Relaxed structures: HfTaSi

A uniaxial stress strained HfTaSi along [010]. Positive strain is tensile. Indices refer to the conventional cell of the ordered crystal (Amm2). The atoms and the rest of the lattice relaxed, so that the only stress is the imposed one.

HfTaSi (Amm2), -3% uniaxial strain along [010], relaxed in PBE (VASP):
{"group": "Amm2", "cell": {"a": 4.512, "b": 3.42, "c": 13.565}, "sites": [["Hf", "2a", 0, 0, 0.9069], ["Hf", "2b", 0.5, 0, 0.0978], ["Si", "2a", 0, 0, 0.5681], ["Si", "2b", 0.5, 0, 0.7716], ["Ta", "2a", 0, 0, 0.2319], ["Ta", "2b", 0.5, 0, 0.4238]]}

HfTaSi (Amm2), -1.5% uniaxial strain along [010], relaxed in PBE (VASP):
{"group": "Amm2", "cell": {"a": 4.492, "b": 3.472, "c": 13.468}, "sites": [["Hf", "2a", 0, 0, 0.9077], ["Hf", "2b", 0.5, 0, 0.0972], ["Si", "2a", 0, 0, 0.5688], ["Si", "2b", 0.5, 0, 0.7708], ["Ta", "2a", 0, 0, 0.2325], ["Ta", "2b", 0.5, 0, 0.423]]}

HfTaSi (Amm2), +1.5% uniaxial strain along [010], relaxed in PBE (VASP):
{"group": "Amm2", "cell": {"a": 4.443, "b": 3.578, "c": 13.307}, "sites": [["Hf", "2a", 0, 0, 0.9093], ["Hf", "2b", 0.5, 0, 0.0963], ["Si", "2a", 0, 0, 0.5702], ["Si", "2b", 0.5, 0, 0.7691], ["Ta", "2a", 0, 0, 0.2339], ["Ta", "2b", 0.5, 0, 0.4214]]}

HfTaSi (Amm2), +3% uniaxial strain along [010], relaxed in PBE (VASP):
{"group": "Amm2", "cell": {"a": 4.413, "b": 3.631, "c": 13.237}, "sites": [["Hf", "2a", 0, 0, 0.0899], ["Hf", "2b", 0.5, 0, 0.9041], ["Si", "2a", 0, 0, 0.4294], ["Si", "2b", 0.5, 0, 0.2318], ["Ta", "2a", 0, 0, 0.7652], ["Ta", "2b", 0.5, 0, 0.5796]]}

HfTaSi (Amm2), +3% uniaxial strain along [010], other dimensions held, relaxed in PBE (VASP):
{"group": "Amm2", "cell": {"a": 4.47, "b": 3.631, "c": 13.383}, "sites": [["Hf", "2a", 0, 0, 0.0905], ["Hf", "2b", 0.5, 0, 0.9038], ["Si", "2a", 0, 0, 0.4297], ["Si", "2b", 0.5, 0, 0.2308], ["Ta", "2a", 0, 0, 0.766], ["Ta", "2b", 0.5, 0, 0.5791]]}
